Computed properties of KScNb2O6 (P4/mmm)

This crystal was built from KLaNb2O6 (P4/mmm; itself made from SrTiO3 by substitution) by replacing La by Sc.

PBE: plane-wave DFT (Quantum ESPRESSO), gave the structure
SevenNet-l3i5: machine-learned potential, relaxed for itself

Computing times, on virtual CPUs of a shared server
Method | k-points | One run
PBE (Quantum ESPRESSO) | 9×9×4 | 1.9 min on 8 CPUs
SCAN (VASP) | 9×9×4 | not given
SevenNet-l3i5 | n/a | under 1 s on 1 CPU
One run is the wall time to compute the 10-atom cell from scratch, at fixed geometry with those k-points, plus any analysis of its bands, orbitals and charges, which differs between methods.

A machine-learned potential finds that this structure, once disturbed, distorts and gains at least 149 meV per atom. The density of states is a broadened average over interpolated bands, and can be 20% or more from the value at the Fermi level itself.

data_KScNb2O6
_symmetry_space_group_name_H-M 'P4/mmm'
_symmetry_Int_Tables_number 123
_cell_length_a 4.018
_cell_length_b 4.018
_cell_length_c 7.942
_cell_angle_alpha 90
_cell_angle_beta 90
_cell_angle_gamma 90
loop_
_atom_site_label
_atom_site_fract_x
_atom_site_fract_y
_atom_site_fract_z
O1 0 0.5 0.2246
O2 0.5 0.5 0
O3 0.5 0.5 0.5
K1 0 0 0.5
Nb1 0.5 0.5 0.2461
Sc1 0 0 0

Property | PBE | SevenNet-l3i5
Formation energy (eV/atom) | −2.460 | −2.380
Volume per atom (Å³) | 12.83 | 13.22
Density of states at E_F (states/eV per atom) | 0.51 | n/a

It has no band gap in PBE, and the states at the Fermi level are mainly Sc d and Nb d.

At 0 K, SevenNet-l3i5 finds it unstable, with imaginary vibration at the zone centre (down to 249i cm⁻¹).